Rh3Cu7 (Cm)

Rh3Cu7 was built from Ni3Cu7 (Cm; itself made from Cu by substitution) by replacing Ni by Rh.

The geometry is from PBEsol (420 eV cutoff) under symmetry constraints. Single-point runs followed with the hybrid HSE06. Values from the machine-learned potential PET-OMat-S follow a separate relaxation.

Computing times, on virtual CPUs of a shared AMD EPYC server
Method | k-points | One run
PBEsol | 12×5×12 | 4.8 min on 1 CPU
r2SCAN | 12×5×12 | 2.5 min on 2 CPUs
HSE06 | 11×5×11 | 4.6 min on 16 CPUs
PET-OMat-S | n/a | under 1 s on 1 CPU
One run is the wall time to compute the 10-atom cell from scratch, at fixed geometry with those k-points, plus any analysis of its bands, orbitals and charges, which differs between methods.

HSE06 tends to make a metal's bands too wide and its moments too large, so a GGA is often nearer to measurement. The density of states is a broadened average over interpolated bands, and can be 20% or more from the value at the Fermi level itself.

Monoclinic, Cm (No. 8), with a = 15.501 Å, b = 2.614 Å, c = 6.166 Å, β = 103.8°
Rh 2a (0.4170, 0, 0.916), 2a (0.9862, 0, 0.283), 2a (0.8122, 0, 0.120)
Cu 2a (0.3824, 0, 0.489), 2a (0.0184, 0, 0.715), 2a (0.6176, 0, 0.524), 2a (0.5890, 0, 0.079), 2a (0.2127, 0, 0.324), 2a (0.1829, 0, 0.874), 2a (0.7816, 0, 0.676)

At 0 K, PET-OMat-S finds no imaginary vibration in a supercell of 80 atoms. In PBEsol it is unstable against its elements.

Property | PBEsol | HSE06 | PET-OMat-S
Formation energy (eV/atom) | 0.059 | n/a | 0.049
Volume per atom (Å³) | 12.13 | n/a | 12.65
Bulk modulus (GPa) | n/a | n/a | 166
Density of states at E_F (states/eV per atom) | 0.81 | 0.40 | n/a

It has no band gap in PBEsol, and the states at the Fermi level are mainly Rh d and Cu d. It has none in HSE06 either.